Computed properties of PtSnWTe6 (P3m1)

This crystal was built from PtSnMoS6 (P3m1; itself made from SnS2 by substitution) by replacing Mo by W, then replacing S by Te.

Structure relaxed by rev-vdW-DF2 in the program VASP.

Computing times, on virtual CPUs of a shared server
Method | k-points | One run
rev-vdW-DF2 (VASP) | 9×9×2 | 3.9 min on 2 CPUs
r2SCAN+rVV10 (VASP) | 9×9×2 | 14 min on 2 CPUs
One run is the wall time to compute the 9-atom cell from scratch, at fixed geometry with those k-points, plus any analysis of its bands, orbitals and charges, which differs between methods.

A machine-learned potential finds that this structure, once disturbed, distorts and gains at least 65 meV per atom. The density of states is a broadened average over interpolated bands, and can be 20% or more from the value at the Fermi level itself.

The crystal is trigonal, P3m1 (No. 156), with a = 3.959 Å, c = 18.249 Å. Its sites are Te 1b (1/3, 2/3, 0.0783), 1c (2/3, 1/3, 0.2338), 1b (1/3, 2/3, 0.4105), 1c (2/3, 1/3, 0.5729), 1b (1/3, 2/3, 0.7840), 1c (2/3, 1/3, 0.9220); W 1a (0, 0, 0.3222); Sn 1a (0, 0, 0.6752); Pt 1a (0, 0, 0.0011).

Property | rev-vdW-DF2
Formation energy (eV/atom) | −0.038
Volume per atom (Å³) | 27.52
Density of states at E_F (states/eV per atom) | 0.62

It has no band gap in rev-vdW-DF2, and the states at the Fermi level are mainly Te p and W d.